Computed properties of Mn2FePtCu4 (Pmm2)

This crystal was built from Mn2CoPtNi4 (Pmm2; itself made from MnNi3 by substitution) by replacing Co by Fe, then replacing Ni by Cu.

Method
We optimised the atoms and lattice with plane-wave PBEsol in GPAW, keeping the symmetry. For comparison we relaxed it with the machine-learned potential MACE-MPA-0.

Computing times, on virtual CPUs of a shared server
Method | k-points | One run
PBEsol (GPAW) | 10×10×5 | 4.7 min on 8 CPUs
MACE-MPA-0 | n/a | under 1 s on 1 CPU
One run is the wall time to compute the 8-atom cell from scratch, at fixed geometry with those k-points, plus any analysis of its bands, orbitals and charges, which differs between methods.

The density of states is a broadened average over interpolated bands, and can be 20% or more from the value at the Fermi level itself. The formation energy's elemental references include antiferromagnetic fcc Mn. Bulk Mn2FePtCu4 was computed with parallel spins. At its relaxed geometry under PBEsol, one antiparallel start ends about 15 meV per magnetic atom higher, and no other order was tried.

Structure
Orthorhombic, Pmm2 (No. 25), with a = 3.654 Å, b = 3.684 Å, c = 7.364 Å
Mn 1a (0, 0, 0.005), 1a (0, 0, 0.494)
Fe 1d (1/2, 1/2, 0.492)
Cu 1d (1/2, 1/2, 0.009), 1c (1/2, 0, 0.251), 1b (0, 1/2, 0.249), 1c (1/2, 0, 0.751)
Pt 1b (0, 1/2, 0.749)

Stability
At 0 K, MACE-MPA-0 finds no imaginary vibration in a supercell of 32 atoms. In PBEsol it is unstable against its elements.

Properties
Property | PBEsol | MACE-MPA-0
Formation energy (eV/atom) | 0.058 | −0.011
Spin moment per atom (μB) | 1.28 | n/a
Volume per atom (Å³) | 12.39 | 13.11
Bulk modulus (GPa) | n/a | 146
Density of states at E_F (states/eV per atom) | 0.60 | n/a

It has no band gap in PBEsol, and the states at the Fermi level are mainly Mn d and Fe d.